Relaxed structures: YSc2Pd4In

In YSc2Pd4In, one Y atom in 4 was replaced by La, Gd or Hf. All runs used one cell of 32 atoms, in which the atoms and the lattice relaxed.

YSc2Pd4In (R-3m), relaxed in PBEsol (our DFT code):
{"group": "R-3m", "cell": {"a": 4.678, "c": 22.92}, "sites": [["In", "3b", 0, 0, 0.5], ["Pd", "6c", 0, 0, 0.124], ["Pd", "6c", 0, 0, 0.377], ["Sc", "6c", 0, 0, 0.2446], ["Y", "3a", 0, 0, 0]]}

YSc2Pd4In (R-3m), relaxed in mBEEF (VASP):
{"group": "R-3m", "cell": {"a": 4.712, "c": 23.227}, "sites": [["In", "3b", 0, 0, 0.5], ["Pd", "6c", 0, 0, 0.1239], ["Pd", "6c", 0, 0, 0.3786], ["Sc", "6c", 0, 0, 0.2437], ["Y", "3a", 0, 0, 0]]}

YSc2Pd4In (R-3m), relaxed in HSE06 (our DFT code):
{"group": "R-3m", "cell": {"a": 4.731, "c": 23.109}, "sites": [["In", "3b", 0, 0, 0.5], ["Pd", "6c", 0, 0, 0.1237], ["Pd", "6c", 0, 0, 0.3769], ["Sc", "6c", 0, 0, 0.244], ["Y", "3a", 0, 0, 0]]}

YSc2Pd4In (R-3m), relaxed in HISS (our DFT code):
{"group": "R-3m", "cell": {"a": 4.73, "c": 23.101}, "sites": [["In", "3b", 0, 0, 0.5], ["Pd", "6c", 0, 0, 0.1236], ["Pd", "6c", 0, 0, 0.3773], ["Sc", "6c", 0, 0, 0.2436], ["Y", "3a", 0, 0, 0]]}

La substituting for Y in YSc2Pd4In (R-3m), 1 in 4, relaxed in PBEsol (our DFT code):
{"group": "R-3m", "cell": {"a": 9.379, "c": 23.065}, "sites": [["In", "3b", 0, 0, 0.5], ["In", "9d", 0, 0.5, 0.5], ["La", "3a", 0, 0, 0], ["Pd", "6c", 0, 0, 0.1246], ["Pd", "6c", 0, 0, 0.3773], ["Pd", "18h", 0.0007, 0.5003, 0.1239], ["Pd", "18h", 0.0066, 0.5033, 0.3798], ["Sc", "6c", 0, 0, 0.2444], ["Sc", "18h", 0.0037, 0.5019, 0.2436], ["Y", "9e", 0, 0.5, 0]]}

La substituting for Y in YSc2Pd4In (R-3m), 1 in 4, relaxed in r2SCAN (our DFT code):
{"group": "R-3m", "cell": {"a": 9.451, "c": 23.344}, "sites": [["In", "3b", 0, 0, 0.5], ["In", "9d", 0, 0.5, 0.5], ["La", "3a", 0, 0, 0], ["Pd", "6c", 0, 0, 0.1246], ["Pd", "6c", 0, 0, 0.3782], ["Pd", "18h", 0.0009, 0.5004, 0.1237], ["Pd", "18h", 0.0075, 0.5037, 0.3812], ["Sc", "6c", 0, 0, 0.2438], ["Sc", "18h", 0.004, 0.502, 0.2428], ["Y", "9e", 0, 0.5, 0]]}

La substituting for Y in YSc2Pd4In (R-3m), 1 in 4, relaxed in HSE06 (our DFT code):
{"group": "R-3m", "cell": {"a": 9.498, "c": 23.219}, "sites": [["In", "3b", 0, 0, 0.5], ["In", "9d", 0, 0.5, 0.5], ["La", "3a", 0, 0, 0], ["Pd", "6c", 0, 0, 0.1245], ["Pd", "6c", 0, 0, 0.3773], ["Pd", "18h", 0.0006, 0.5003, 0.1237], ["Pd", "18h", 0.0078, 0.5039, 0.38], ["Sc", "6c", 0, 0, 0.2441], ["Sc", "18h", 0.0041, 0.502, 0.2429], ["Y", "9e", 0, 0.5, 0]]}

La substituting for Y in YSc2Pd4In (R-3m), 1 in 4, relaxed in HISS (our DFT code):
{"group": "R-3m", "cell": {"a": 9.498, "c": 23.224}, "sites": [["In", "3b", 0, 0, 0.5], ["In", "9d", 0, 0.5, 0.5], ["La", "3a", 0, 0, 0], ["Pd", "6c", 0, 0, 0.1245], ["Pd", "6c", 0, 0, 0.3775], ["Pd", "18h", 0.0005, 0.5003, 0.1236], ["Pd", "18h", 0.0083, 0.5041, 0.3805], ["Sc", "6c", 0, 0, 0.2437], ["Sc", "18h", 0.0042, 0.5021, 0.2423], ["Y", "9e", 0, 0.5, 0]]}

Gd substituting for Y in YSc2Pd4In (R-3m), 1 in 4, spin-polarized, relaxed in PBEsol (our DFT code):
{"group": "R-3m", "cell": {"a": 9.362, "c": 22.932}, "sites": [["Gd", "3a", 0, 0, 0], ["In", "3b", 0, 0, 0.5], ["In", "9d", 0, 0.5, 0.5], ["Pd", "6c", 0, 0, 0.124], ["Pd", "6c", 0, 0, 0.377], ["Pd", "18h", 0.0002, 0.5001, 0.124], ["Pd", "18h", 0.001, 0.5005, 0.3774], ["Sc", "6c", 0, 0, 0.2445], ["Sc", "18h", 0.0006, 0.5003, 0.2445], ["Y", "9e", 0, 0.5, 0]]}

Gd substituting for Y in YSc2Pd4In (R-3m), 1 in 4, spin-polarized, relaxed in r2SCAN (our DFT code):
{"group": "R-3m", "cell": {"a": 9.438, "c": 23.161}, "sites": [["Gd", "3a", 0, 0, 0], ["In", "3b", 0, 0, 0.5], ["In", "9d", 0, 0.5, 0.5], ["Pd", "6c", 0, 0, 0.1239], ["Pd", "6c", 0, 0, 0.3775], ["Pd", "18h", 0.0002, 0.5001, 0.1238], ["Pd", "18h", 0.0013, 0.5006, 0.378], ["Sc", "6c", 0, 0, 0.244], ["Sc", "18h", 0.0008, 0.5004, 0.2439], ["Y", "9e", 0, 0.5, 0]]}

Gd substituting for Y in YSc2Pd4In (R-3m), 1 in 4, spin-polarized, relaxed in HSE06 (our DFT code):
{"group": "R-3m", "cell": {"a": 9.472, "c": 23.123}, "sites": [["Gd", "3a", 0, 0, 0], ["In", "3b", 0, 0, 0.5], ["In", "9d", 0, 0.5, 0.5], ["Pd", "6c", 0, 0, 0.124], ["Pd", "6c", 0, 0, 0.377], ["Pd", "18h", 0.0002, 0.5001, 0.1237], ["Pd", "18h", 0.002, 0.501, 0.3776], ["Sc", "6c", 0, 0, 0.2441], ["Sc", "18h", 0.0009, 0.5004, 0.2438], ["Y", "9e", 0, 0.5, 0]]}

Gd substituting for Y in YSc2Pd4In (R-3m), 1 in 4, spin-polarized, relaxed in HISS (our DFT code):
{"group": "R-3m", "cell": {"a": 9.471, "c": 23.109}, "sites": [["Gd", "3a", 0, 0, 0], ["In", "3b", 0, 0, 0.5], ["In", "9d", 0, 0.5, 0.5], ["Pd", "6c", 0, 0, 0.1239], ["Pd", "6c", 0, 0, 0.3773], ["Pd", "18h", 0.0002, 0.5001, 0.1237], ["Pd", "18h", 0.002, 0.501, 0.378], ["Sc", "6c", 0, 0, 0.2436], ["Sc", "18h", 0.0008, 0.5004, 0.2433], ["Y", "9e", 0, 0.5, 0]]}

Hf substituting for Y in YSc2Pd4In (R-3m), 1 in 4, relaxed in PBEsol (our DFT code):
{"group": "R-3m", "cell": {"a": 9.336, "c": 22.82}, "sites": [["Hf", "3a", 0, 0, 0], ["In", "3b", 0, 0, 0.5], ["In", "9d", 0, 0.5, 0.5], ["Pd", "6c", 0, 0, 0.1201], ["Pd", "6c", 0, 0, 0.3762], ["Pd", "18h", 0.0027, 0.5013, 0.876], ["Pd", "18h", 0.0149, 0.5075, 0.6261], ["Sc", "6c", 0, 0, 0.2448], ["Sc", "18h", 0.0012, 0.5006, 0.7548], ["Y", "9e", 0, 0.5, 0]]}

Hf substituting for Y in YSc2Pd4In (R-3m), 1 in 4, relaxed in r2SCAN (our DFT code):
{"group": "R-3m", "cell": {"a": 9.411, "c": 23.021}, "sites": [["Hf", "3a", 0, 0, 0], ["In", "3b", 0, 0, 0.5], ["In", "9d", 0, 0.5, 0.5], ["Pd", "6c", 0, 0, 0.1199], ["Pd", "6c", 0, 0, 0.3766], ["Pd", "18h", 0.0029, 0.5015, 0.8761], ["Pd", "18h", 0.0159, 0.5079, 0.6261], ["Sc", "6c", 0, 0, 0.2442], ["Sc", "18h", 0.0018, 0.5009, 0.7552], ["Y", "9e", 0, 0.5, 0]]}

Hf substituting for Y in YSc2Pd4In (R-3m), 1 in 4, relaxed in mBEEF (VASP):
{"group": "R-3m", "cell": {"a": 9.404, "c": 23.038}, "sites": [["Hf", "3a", 0, 0, 0], ["In", "3b", 0, 0, 0.5], ["In", "9d", 0, 0.5, 0.5], ["Pd", "6c", 0, 0, 0.1193], ["Pd", "6c", 0, 0, 0.3775], ["Pd", "18h", 0.0024, 0.5012, 0.8758], ["Pd", "18h", 0.018, 0.509, 0.626], ["Sc", "6c", 0, 0, 0.2435], ["Sc", "18h", 0.0025, 0.5012, 0.755], ["Y", "9e", 0, 0.5, 0]]}

Hf substituting for Y in YSc2Pd4In (R-3m), 1 in 4, relaxed in HSE06 (our DFT code):
{"group": "R-3m", "cell": {"a": 9.435, "c": 23.022}, "sites": [["Hf", "3a", 0, 0, 0], ["In", "3b", 0, 0, 0.5], ["In", "9d", 0, 0.5, 0.5], ["Pd", "6c", 0, 0, 0.1202], ["Pd", "6c", 0, 0, 0.3765], ["Pd", "18h", 0.0032, 0.5016, 0.8762], ["Pd", "18h", 0.0153, 0.5077, 0.6264], ["Sc", "6c", 0, 0, 0.2442], ["Sc", "18h", 0.0026, 0.5013, 0.755], ["Y", "9e", 0, 0.5, 0]]}

Hf substituting for Y in YSc2Pd4In (R-3m), 1 in 4, relaxed in HISS (our DFT code):
{"group": "R-3m", "cell": {"a": 9.434, "c": 22.994}, "sites": [["Hf", "3a", 0, 0, 0], ["In", "3b", 0, 0, 0.5], ["In", "9d", 0, 0.5, 0.5], ["Pd", "6c", 0, 0, 0.1204], ["Pd", "6c", 0, 0, 0.377], ["Pd", "18h", 0.003, 0.5015, 0.8761], ["Pd", "18h", 0.0153, 0.5076, 0.6262], ["Sc", "6c", 0, 0, 0.2437], ["Sc", "18h", 0.0031, 0.5015, 0.7552], ["Y", "9e", 0, 0.5, 0]]}
